Relaxed structures: Hf2MnCo

The Mn and Co atoms of Hf2MnCo were arranged in different patterns on the sites that they share. All patterns used one cell of 16 atoms with 8 of these sites, and the atoms and the lattice relaxed.

Hf2MnCo (P4/mmm), P4/mmm order with 33% unlike pairs, relaxed in PBEsol (VASP):
{"group": "P4/mmm", "cell": {"a": 3.113, "c": 6.164}, "sites": [["Co", "1c", 0.5, 0.5, 0], ["Hf", "2g", 0, 0, 0.2529], ["Mn", "1d", 0.5, 0.5, 0.5]]}

Hf2MnCo (I4/mmm), spin-polarized, relaxed in PBEsol (VASP):
{"group": "I4/mmm", "cell": {"a": 4.387, "c": 6.211}, "sites": [["Co", "2b", 0, 0, 0.5], ["Hf", "4d", 0, 0.5, 0.25], ["Mn", "2a", 0, 0, 0]]}

Hf2MnCo (P4/mmm), P4/mmm order with 67% unlike pairs, relaxed in PBEsol (VASP):
{"group": "P4/mmm", "cell": {"a": 4.366, "c": 3.137}, "sites": [["Co", "1d", 0.5, 0.5, 0.5], ["Hf", "2f", 0, 0.5, 0], ["Mn", "1b", 0, 0, 0.5]]}
